Relaxed structures: KN2O2SF5

In KN2O2SF5, one N atom in 8 (2-fold site) was replaced by Si or P. All runs used one cell of 44 atoms, in which the atoms and the lattice relaxed.

KN2O2SF5 (P21/m), relaxed in HSE06+D3 (VASP):
{"group": "P2_1/m", "cell": {"a": 5.187, "b": 5.467, "c": 10.55, "beta": 101.77}, "sites": [["F", "2e", 0.3219, 0.75, 0.5239], ["F", "4f", 0.105, 0.5454, 0.6474], ["F", "4f", 0.4536, 0.0413, 0.3134], ["K", "2e", 0.0464, 0.75, 0.1533], ["N", "2e", 0.3063, 0.75, 0.8311], ["N", "2e", 0.4821, 0.25, 0.0776], ["O", "2e", 0.2512, 0.25, 0.0952], ["O", "2e", 0.4771, 0.75, 0.035], ["S", "2e", 0.3281, 0.75, 0.6745]]}

KN2O2SF5 (P21/m), relaxed in rVV10 (our DFT code):
{"group": "P2_1/m", "cell": {"a": 5.143, "b": 5.385, "c": 10.653, "beta": 101.6}, "sites": [["F", "2e", 0.3268, 0.75, 0.5213], ["F", "4f", 0.0961, 0.5354, 0.6453], ["F", "4f", 0.4433, 0.0297, 0.3128], ["K", "2e", 0.0446, 0.75, 0.1562], ["N", "2e", 0.3005, 0.75, 0.8341], ["N", "2e", 0.4787, 0.25, 0.075], ["O", "2e", 0.2428, 0.25, 0.0934], ["O", "2e", 0.4772, 0.75, 0.0382], ["S", "2e", 0.3286, 0.75, 0.6736]]}

KN2O2SF5 (P21/m), relaxed in BEEF-vdW (VASP):
{"group": "P2_1/m", "cell": {"a": 5.299, "b": 5.665, "c": 10.612, "beta": 102.39}, "sites": [["F", "2e", 0.3112, 0.75, 0.5185], ["F", "4f", 0.0993, 0.5468, 0.6459], ["F", "4f", 0.4546, 0.0414, 0.3175], ["K", "2e", 0.0564, 0.75, 0.1619], ["N", "2e", 0.3092, 0.75, 0.8331], ["N", "2e", 0.4745, 0.25, 0.0759], ["O", "2e", 0.2466, 0.25, 0.0943], ["O", "2e", 0.4858, 0.75, 0.0377], ["S", "2e", 0.3252, 0.75, 0.6723]]}

KN2O2SF5 (P21/m), relaxed in r2SCAN+D4 (our DFT code):
{"group": "P2_1/m", "cell": {"a": 5.146, "b": 5.352, "c": 10.573, "beta": 101.69}, "sites": [["F", "2e", 0.3245, 0.75, 0.5245], ["F", "4f", 0.1001, 0.5394, 0.6469], ["F", "4f", 0.4511, 0.0346, 0.3115], ["K", "2e", 0.0434, 0.75, 0.1537], ["N", "2e", 0.3008, 0.75, 0.8329], ["N", "2e", 0.4823, 0.25, 0.0762], ["O", "2e", 0.2501, 0.25, 0.0947], ["O", "2e", 0.4765, 0.75, 0.0364], ["S", "2e", 0.3269, 0.75, 0.6751]]}

KN2O2SF5 (P21/m), relaxed in LDA (CP2K):
{"group": "P2_1/m", "cell": {"a": 5.022, "b": 5.187, "c": 10.403, "beta": 101.69}, "sites": [["F", "2e", 0.3221, 0.75, 0.5194], ["F", "4f", 0.0896, 0.5318, 0.6438], ["F", "4f", 0.4479, 0.0263, 0.3131], ["K", "2e", 0.0426, 0.75, 0.1537], ["N", "2e", 0.2973, 0.75, 0.8323], ["N", "2e", 0.4802, 0.25, 0.0755], ["O", "2e", 0.2421, 0.25, 0.095], ["O", "2e", 0.4779, 0.75, 0.0393], ["S", "2e", 0.323, 0.75, 0.6727]]}

P substituting for N (2-fold site) in KN2O2SF5 (P21/m), 1 in 8, relaxed in HSE06+D3 (VASP):
44
Lattice="-5.2043 5.5571 0.0443 -5.2043 -5.5571 0.0443 2.9953 0 10.6109" pbc="T T T"
O -8.268 1.389 0.381
O -2.79 1.389 0.569
N -8.093 -1.372 0.932
N -2.888 -1.407 0.887
O -4.126 -1.375 1.049
O -4.126 4.153 1.049
K -5.334 -4.168 1.829
N -2 -1.432 1.846
K -5.394 1.389 1.758
N -7.204 -1.347 1.891
F -3.602 -2.505 3.334
F -3.553 -0.223 3.298
F -3.553 3.002 3.298
F -8.806 -0.273 3.378
S -7.675 -1.393 3.5
S -2.47 -1.386 3.455
F -1.352 -0.285 3.726
F -6.556 -2.494 3.771
F -1.398 -2.524 3.771
F -6.602 -0.254 3.815
F -2.781 -1.353 5.005
F -2.781 4.132 5.005
F -4.313 -4.168 5.475
F -4.419 1.389 5.765
F -0.712 0.25 6.435
F -0.712 2.528 6.435
F -5.93 0.268 6.895
S 0.333 1.389 6.901
F -5.93 2.51 6.895
F 1.429 0.239 7.23
F -3.775 -3.018 7.275
S -4.867 1.389 7.282
F -3.775 0.25 7.523
F -3.775 2.529 7.523
N -5.484 1.389 8.847
P -0.65 1.389 8.886
K -2.147 -1.708 9.096
K -2.147 4.486 9.096
O -3.333 -4.168 9.829
O -3.449 1.389 9.838
N -4.689 1.389 9.888
N 0.641 1.389 9.995
O 0.583 -1.426 10.344
O -4.622 -1.353 10.388

P substituting for N (2-fold site) in KN2O2SF5 (P21/m), 1 in 8, relaxed in rVV10 (our DFT code):
44
Lattice="-5.1593 5.4925 0.0412 -5.1593 -5.4925 0.0412 2.9766 0 10.6995" pbc="T T T"
O -8.199 1.373 0.418
O -2.765 1.373 0.634
N -8.036 -1.356 0.895
N -2.877 -1.39 0.854
O -4.131 -1.36 1.026
O -4.131 4.107 1.026
N -1.946 -1.419 1.816
K -5.355 1.373 1.816
K -5.3 -4.119 1.868
N -7.105 -1.328 1.858
F -3.613 -2.547 3.347
F -3.579 -0.172 3.319
F -3.579 2.919 3.319
F -8.772 -0.2 3.389
S -7.609 -1.372 3.528
S -2.45 -1.374 3.487
F -6.461 -2.517 3.812
F -1.302 -0.229 3.771
F -6.492 -0.203 3.853
F -6.492 2.949 3.853
F -2.781 -1.349 5.071
F -2.781 4.095 5.071
F -4.324 -4.119 5.48
F -4.294 1.373 5.783
F -0.804 0.19 6.501
F -0.804 2.556 6.501
F -5.871 0.215 6.923
F -5.871 2.531 6.923
S 0.289 1.373 6.953
F -3.719 -2.919 7.321
F 1.441 0.173 7.28
S -4.776 1.373 7.33
F -3.646 0.189 7.598
F -3.646 2.557 7.598
N -5.442 1.373 8.946
P -0.681 1.373 9.03
K -2.116 -1.725 9.114
K -2.116 4.471 9.114
O -3.252 -4.119 9.945
N -4.617 1.373 10.001
O -3.358 1.373 9.951
N 0.658 1.373 10.122
O 0.59 -1.408 10.38
O -4.57 -1.338 10.421

P substituting for N (2-fold site) in KN2O2SF5 (P21/m), 1 in 8, relaxed in r2SCAN+D3(BJ) (our DFT code):
44
Lattice="-5.1601 5.4353 0.0479 -5.1601 -5.4353 0.0479 2.9626 0 10.6449" pbc="T T T"
O -8.227 1.359 0.391
O -2.765 1.359 0.586
N -2.864 -1.372 0.881
N -8.024 -1.346 0.929
O -4.101 -1.338 1.053
O -4.101 4.055 1.053
K -5.314 -4.076 1.836
N -1.955 -1.398 1.839
K -5.359 1.359 1.761
N -7.115 -1.319 1.887
F -3.583 -2.49 3.327
F -3.539 -0.184 3.298
F -3.539 2.902 3.298
F -8.743 -0.228 3.375
S -7.607 -1.362 3.513
S -2.446 -1.356 3.465
F -6.483 -2.473 3.798
F -1.364 -2.501 3.788
F -6.524 -0.217 3.836
F -1.323 -0.245 3.751
F -2.774 -1.329 5.019
F -2.774 4.047 5.019
F -4.281 -4.076 5.5
F -4.343 1.359 5.797
F -0.74 0.211 6.457
F -0.74 2.507 6.457
F -5.887 0.229 6.907
S 0.311 1.359 6.927
F -5.887 2.488 6.907
F -3.742 -2.915 7.315
F 1.418 0.198 7.267
S -4.822 1.359 7.313
F -3.724 0.209 7.578
F -3.724 2.509 7.578
N -5.475 1.359 8.886
P -0.671 1.359 8.929
K -2.126 -1.694 9.128
K -2.126 4.411 9.128
O -3.298 -4.076 9.871
N -4.671 1.359 9.936
O -3.431 1.359 9.887
N 0.63 1.359 10.04
O 0.573 -1.393 10.369
O -4.587 -1.324 10.417

P substituting for N (2-fold site) in KN2O2SF5 (P21/m), 1 in 8, relaxed in BEEF-vdW (VASP):
44
Lattice="-5.3117 5.7508 0.0443 -5.3117 -5.7508 0.0443 3.0571 0 10.628" pbc="T T T"
O -8.406 1.438 0.38
O -2.756 1.438 0.667
N -2.948 -1.466 0.861
N -8.259 -1.409 0.905
O -4.2 -1.427 1.017
O -4.2 4.303 1.017
N -2.03 -1.509 1.83
K -5.397 -4.313 1.936
N -7.342 -1.367 1.874
K -5.49 1.438 1.859
F -3.629 -0.237 3.33
F -3.629 3.113 3.33
F -3.692 -2.6 3.379
F -9.004 -0.275 3.423
S -7.829 -1.429 3.531
S -2.517 -1.446 3.487
F -6.668 -2.556 3.8
F -1.415 -2.624 3.814
F -1.357 -0.32 3.755
F -6.726 -0.252 3.858
F -2.827 -1.405 5.072
F -2.827 4.28 5.072
F -4.618 -4.313 5.43
F -4.505 1.438 5.679
F -0.873 0.257 6.531
F -0.873 2.618 6.531
F -6.052 0.284 6.843
F -6.052 2.591 6.843
S 0.243 1.438 6.924
F -3.907 -3.12 7.224
F 1.405 0.244 7.179
S -4.95 1.438 7.235
F -3.82 0.256 7.468
F -3.82 2.619 7.468
N -5.58 1.438 8.847
K -2.183 -1.758 8.962
P -0.619 1.438 9.042
K -2.183 4.633 8.962
O -3.493 1.438 9.84
O -3.332 -4.313 9.889
N -4.749 1.438 9.895
N 0.739 1.438 10.08
O 0.614 -1.481 10.326
O -4.698 -1.394 10.371

P substituting for N (2-fold site) in KN2O2SF5 (P21/m), 1 in 8, relaxed in r2SCAN+D4 (our DFT code):
44
Lattice="-5.1687 5.4486 0.0484 -5.1687 -5.4486 0.0484 2.9667 0 10.6572" pbc="T T T"
O -8.243 1.362 0.395
O -2.774 1.362 0.585
N -2.873 -1.376 0.881
N -8.041 -1.349 0.929
O -4.109 -1.341 1.056
O -4.109 4.066 1.056
K -5.321 -4.086 1.839
N -1.961 -1.403 1.837
K -5.363 1.362 1.762
N -7.13 -1.321 1.885
F -3.587 -2.493 3.329
F -3.539 -0.187 3.301
F -3.539 2.912 3.301
F -8.756 -0.231 3.377
S -7.617 -1.363 3.513
S -2.448 -1.361 3.464
F -1.322 -0.252 3.748
F -6.49 -2.473 3.796
F -1.366 -2.508 3.783
F -6.535 -0.216 3.832
F -2.772 -1.335 5.019
F -2.772 4.059 5.019
F -4.28 -4.086 5.511
F -4.356 1.362 5.812
F -0.735 0.215 6.462
F -0.735 2.51 6.462
F -5.899 0.233 6.923
S 0.315 1.362 6.936
F -5.899 2.492 6.923
F -3.748 -2.925 7.328
F 1.421 0.201 7.28
S -4.834 1.362 7.328
F -3.736 0.212 7.593
F -3.736 2.513 7.593
N -5.486 1.362 8.902
P -0.672 1.362 8.938
K -2.134 -1.701 9.145
K -2.134 4.425 9.145
O -3.309 -4.086 9.886
O -3.442 1.362 9.903
N -4.681 1.362 9.951
N 0.627 1.362 10.052
O 0.566 -1.397 10.38
O -4.603 -1.327 10.429

P substituting for N (2-fold site) in KN2O2SF5 (P21/m), 1 in 8, relaxed in LDA (CP2K):
44
Lattice="-5.0422 5.2821 0.0426 -5.0422 -5.2821 0.0426 2.904 0 10.4583" pbc="T T T"
O -7.995 1.321 0.429
O -2.713 1.321 0.6
N -2.827 -1.33 0.849
N -7.869 -1.311 0.892
O -4.065 -1.303 1.037
O -4.065 3.944 1.037
K -5.238 1.321 1.738
K -5.189 -3.962 1.789
N -1.908 -1.353 1.796
N -6.95 -1.288 1.839
F -3.52 -2.458 3.285
F -8.562 -0.183 3.327
F -3.482 -0.137 3.259
F -3.482 2.778 3.259
S -2.377 -1.314 3.418
S -7.42 -1.327 3.461
F -6.292 -2.446 3.74
F -1.25 -0.195 3.697
F -6.327 -0.179 3.775
F -6.327 2.821 3.775
F -2.698 -1.29 4.979
F -2.698 3.931 4.979
F -4.184 -3.962 5.342
F -4.245 1.321 5.636
F -0.759 0.166 6.332
F -0.759 2.475 6.332
F -5.782 0.185 6.771
S 0.303 1.321 6.787
F -5.782 2.456 6.771
F 1.419 0.153 7.119
F -3.623 -2.794 7.162
S -4.709 1.321 7.162
F -3.597 0.164 7.417
F -3.597 2.477 7.417
N -5.333 1.321 8.737
P -0.669 1.321 8.774
K -2.079 -1.645 8.96
K -2.079 4.286 8.96
O -3.17 -3.962 9.696
O -3.271 1.321 9.702
N -4.516 1.321 9.774
N 0.634 1.321 9.864
O 0.541 -1.351 10.142
O -4.501 -1.29 10.185
